Relaxed structures from a DFT study of interstitial Li in Ga2O3 (C2/m)

They can include metastable forms and reference structures, such as a clean host or a free molecule. Learned potentials proposed many of the starting structures, and made any amorphous part.

A periodic cell (Ga32LiO48, net moment 1 μB), relaxed in HSE06:
81
Lattice="7.5168 1.5199 -5.6385 -6.1282 7.5993 -0.0024 4.7396 7.5993 5.6432" pbc="T T T"
O 3.445 6.108 -5.307
Ga 5.287 3.038 -4.627
Ga 5.299 6.109 -4.618
O 7.182 3.034 -4.329
O 1.063 7.542 -4.32
Ga 1.985 9.074 -4.073
Ga 2.102 6.054 -4.015
O 4.959 1.503 -3.475
O 4.965 4.574 -3.479
O 4.979 7.632 -3.452
Li 3.539 10.623 -2.713
O 2.492 9.175 -2.277
O 2.497 12.081 -2.277
O 2.574 3.044 -2.201
O 2.557 6.085 -2.241
O 8.714 7.568 -2.24
Ga 5.39 4.572 -1.703
Ga -0.696 6.073 -1.701
Ga 5.453 7.591 -1.684
Ga -0.747 9.093 -1.7
Ga 5.654 10.646 -1.567
O 0.297 4.556 -1.407
O 6.432 6.06 -1.413
O 0.294 7.601 -1.422
O 6.502 9.067 -1.365
O 0.212 10.631 -1.401
O 6.501 12.222 -1.362
Ga 2.201 4.57 -1.068
Ga 8.342 6.055 -1.098
Ga 2.206 7.604 -1.103
Ga 8.394 9.091 -1.07
Ga 2.193 1.529 -1.043
Ga 2.036 10.633 -0.935
O 4.118 10.631 -0.477
O 4.085 4.569 -0.372
O -2.03 6.108 -0.385
O 4.091 7.62 -0.407
O 10.235 9.105 -0.393
O 4.089 13.638 -0.408
O -2.038 9.119 -0.35
O 2.051 6.084 0.316
O 8.181 7.567 0.331
O 2.033 9.127 0.318
O 8.177 10.637 0.34
O 2.033 12.146 0.318
O 2.036 3.024 0.377
O -4.096 7.634 0.373
Ga 3.934 6.084 1.022
Ga -2.159 7.598 1.011
Ga 3.956 9.116 0.988
Ga -2.159 10.662 1.014
Ga 3.953 12.148 0.992
Ga 3.9 15.169 1.022
O -0.317 4.608 1.332
O 5.847 6.096 1.347
O -0.259 7.603 1.34
O 5.858 9.124 1.345
O -0.253 10.658 1.339
O 5.855 12.135 1.344
Ga 0.599 3.07 1.569
Ga 0.732 6.09 1.63
Ga 6.848 7.608 1.645
Ga 0.708 9.126 1.654
Ga 6.86 10.63 1.667
Ga 0.712 12.187 1.656
O 3.587 10.631 2.134
O 3.608 4.558 2.185
O 3.579 7.61 2.157
O 3.575 13.647 2.167
O -2.382 9.131 2.251
O 1.163 9.12 3.42
O 1.205 12.187 3.413
O 1.174 15.222 3.424
Ga 4.048 7.611 3.93
Ga 4.041 10.643 3.917
Ga -2.067 12.181 3.956
O 5.034 9.13 4.226
O -1.08 13.701 4.24
Ga 0.878 10.665 4.57
Ga 0.829 13.7 4.566
O 2.72 10.653 5.243

A periodic cell (Ga32LiO48, charge +1), relaxed in DD-RSH-CAM:
81
Lattice="7.5168 1.5199 -5.6385 -6.1282 7.5993 -0.0024 4.7396 7.5993 5.6432" pbc="T T T"
O 3.453 6.109 -5.293
Ga 5.295 3.038 -4.63
Ga 5.308 6.109 -4.623
O 7.19 3.035 -4.336
O 1.073 7.548 -4.328
Ga 1.983 9.08 -4.071
Ga 2.096 6.058 -4.017
O 5.003 1.503 -3.474
O 5.009 4.574 -3.481
O 5.021 7.631 -3.457
Li 3.535 10.624 -2.7
O 2.476 9.18 -2.275
O 2.479 12.077 -2.274
O 2.529 3.045 -2.199
O 2.519 6.09 -2.238
O 8.672 7.565 -2.239
Ga 5.402 4.57 -1.7
Ga -0.686 6.077 -1.697
Ga 5.466 7.59 -1.687
Ga -0.733 9.097 -1.694
Ga 5.651 10.644 -1.577
O 0.289 4.557 -1.396
O 6.428 6.058 -1.403
O 0.292 7.604 -1.408
O 6.492 9.071 -1.355
O 0.212 10.632 -1.385
O 6.491 12.215 -1.354
Ga 2.193 4.574 -1.065
Ga 8.338 6.057 -1.091
Ga 2.205 7.606 -1.096
Ga 8.384 9.087 -1.067
Ga 2.182 1.529 -1.038
Ga 2.037 10.632 -0.928
O 4.117 10.631 -0.483
O 4.077 4.567 -0.388
O -2.038 6.11 -0.399
O 4.09 7.623 -0.425
O -2.046 9.12 -0.363
O 10.224 9.105 -0.406
O 4.086 13.634 -0.421
O 2.055 6.084 0.332
O 8.191 7.569 0.347
O 2.042 9.133 0.33
O 2.04 12.139 0.328
O 2.038 3.025 0.387
O -4.094 7.631 0.381
O 8.188 10.637 0.354
Ga 3.94 6.085 1.015
Ga -2.16 7.599 1.002
Ga 3.968 9.112 0.985
Ga -2.162 10.659 1.007
Ga 3.963 12.153 0.992
Ga 3.909 15.169 1.019
O -0.307 4.603 1.319
O 5.853 6.093 1.332
O -0.259 7.609 1.333
O 5.869 9.123 1.334
O -0.256 10.652 1.334
O 5.866 12.138 1.334
Ga 0.596 3.067 1.572
Ga 0.716 6.092 1.627
Ga 6.84 7.605 1.642
Ga 0.699 12.182 1.649
Ga 0.701 9.126 1.65
Ga 6.853 10.631 1.664
O 3.634 10.631 2.13
O 3.647 4.558 2.179
O 3.62 7.608 2.154
O 3.616 13.65 2.168
O -2.397 9.13 2.251
O 1.118 9.118 3.424
O 1.161 12.185 3.41
O 1.131 15.221 3.427
Ga 4.054 7.609 3.933
Ga 4.049 10.643 3.919
Ga -2.058 12.176 3.955
O 5.022 9.129 4.238
O -1.089 13.698 4.25
Ga 0.868 10.667 4.572
Ga 0.822 13.696 4.566
O 2.709 10.652 5.227

A periodic cell (Ga32LiO48, net moment 1 μB), relaxed in DD-RSH-CAM:
81
Lattice="7.5168 1.5199 -5.6385 -6.1282 7.5993 -0.0024 4.7396 7.5993 5.6432" pbc="T T T"
O 3.451 6.106 -5.297
Ga 5.293 3.038 -4.636
Ga 5.305 6.109 -4.625
O 7.188 3.036 -4.337
O 1.07 7.55 -4.328
Ga 1.985 9.08 -4.071
Ga 2.097 6.06 -4.017
O 5.002 1.506 -3.476
O 5.009 4.573 -3.482
O 5.02 7.63 -3.457
Li 3.541 10.624 -2.703
O 2.476 9.184 -2.274
O 2.48 12.074 -2.275
O 2.533 3.045 -2.199
O 2.519 6.09 -2.238
O 8.671 7.568 -2.236
Ga 5.398 4.571 -1.701
Ga -0.69 6.078 -1.701
Ga 5.458 7.591 -1.683
Ga -0.737 9.098 -1.698
Ga 5.653 10.643 -1.576
O 0.29 4.56 -1.399
O 6.429 6.06 -1.403
O 0.291 7.605 -1.41
O 6.495 9.068 -1.355
O 0.215 10.633 -1.386
O 6.494 12.216 -1.352
Ga 2.196 4.574 -1.065
Ga 8.34 6.052 -1.091
Ga 2.205 7.608 -1.097
Ga 8.386 9.091 -1.062
Ga 2.187 1.528 -1.04
Ga 2.04 10.634 -0.928
O 4.123 10.63 -0.486
O 4.079 4.566 -0.384
O -2.036 6.109 -0.396
O 4.088 7.62 -0.414
O -2.042 9.119 -0.359
O 10.227 9.106 -0.408
O 4.086 13.639 -0.414
O 2.055 6.086 0.327
O 8.188 7.567 0.342
O 2.038 9.133 0.326
O 2.037 12.14 0.327
O 2.036 3.024 0.381
O -4.095 7.633 0.379
O 8.184 10.636 0.356
Ga 3.94 6.081 1.017
Ga -2.161 7.597 1.003
Ga 3.963 9.116 0.984
Ga -2.163 10.66 1.009
Ga 3.96 12.149 0.988
Ga 3.907 15.173 1.017
O -0.31 4.603 1.32
O 5.854 6.092 1.336
O -0.26 7.604 1.332
O 5.865 9.122 1.338
O -0.257 10.652 1.332
O 5.862 12.141 1.336
Ga 0.6 3.068 1.57
Ga 0.722 6.089 1.628
Ga 6.843 7.605 1.644
Ga 0.701 9.124 1.651
Ga 6.851 10.632 1.665
Ga 0.704 12.179 1.653
O 3.627 10.632 2.131
O 3.645 4.557 2.181
O 3.619 7.608 2.152
O -2.392 9.129 2.249
O 3.613 13.649 2.162
O 1.116 9.118 3.423
O 1.162 12.183 3.416
O 1.136 15.22 3.427
Ga 4.055 7.608 3.932
Ga 4.048 10.644 3.919
Ga -2.063 12.176 3.958
O 5.026 9.129 4.235
O -1.087 13.696 4.248
Ga 0.869 10.662 4.577
Ga 0.823 13.698 4.57
O 2.712 10.653 5.228
